Computed properties of NaLiPdZnO4 (P2/m)

This crystal was modelled from Na2PdZnO4 (P-1; itself made from NaCuO2 by substitution) by replacing 50% of the Na by Li in an ordered pattern.

Method
VASP relaxed the cell in PBEsol, with PBE PAW potentials (Li_sv, O, Na_pv, Zn, Pd), a 520 eV cutoff, Gaussian smearing of 0.02 eV. That geometry also served for r2SCAN (Quantum ESPRESSO). A copy was also relaxed with the machine-learned potential MACE-MPA-0.

Computing times, on virtual CPUs of a shared AMD EPYC server
Method | k-points | One run
PBEsol (VASP) | 5×8×5 | not given
r2SCAN (Quantum ESPRESSO) | 5×8×5 | 4 min on 8 CPUs
HSE06 (Quantum ESPRESSO) | 3×4×3 | 17 min on 16 CPUs
HSEsol (VASP) | 3×5×3 | not given
MACE-MPA-0 | n/a | under 1 s on 1 CPU
One run is the wall time to compute the 8-atom cell from scratch, at fixed geometry with those k-points, plus any analysis of its bands, orbitals and charges, which differs between methods. Semilocal runs correct the energies, forces and stresses of HSEsol (VASP) for a coarse k-mesh, and a single run's time leaves them out.

A machine-learned potential finds that this structure, once disturbed, distorts and gains at least 6 meV per atom.

Properties
Property | PBEsol | MACE-MPA-0 | r2SCAN
Band gap (eV) | 0.00 | n/a | 0.29
Formation energy (eV/atom) | −1.249 | −1.288 | n/a
Volume per atom (Å³) | 10.30 | 10.81 | n/a
Bulk modulus (GPa) | 109 | 86 | n/a
Shear modulus (GPa) | 42 | 38 | n/a
Debye temperature from elasticity (K) | 428 | 412 | n/a

It has no band gap in PBEsol.

Stability
At 0 K, PBEsol finds it unstable, with imaginary vibration at the zone centre (down to 146i cm⁻¹).

Structure
The crystal is monoclinic (P2/m). Its primitive cell in POSCAR format:
NaLiPdZnO4
1.0
0.5973 -5.3202 0.3589
-2.9921 -0.3538 -0.2653
0.2638 1.6535 -5.1797
O Li Na Zn Pd
4 1 1 1 1
Direct
0.7516 0.5 0.7952
0.7279 0 0.2177
0.2721 0 0.7823
0.2484 0.5 0.2048
0 0.5 0.5
0.5 0 0.5
0 0 0
0.5 0.5 0

Na has 6 O at 2.27 to 2.28 Å; Li has 6 O at 2.27 to 2.43 Å; Zn has 6 O at 2.06 to 2.19 Å.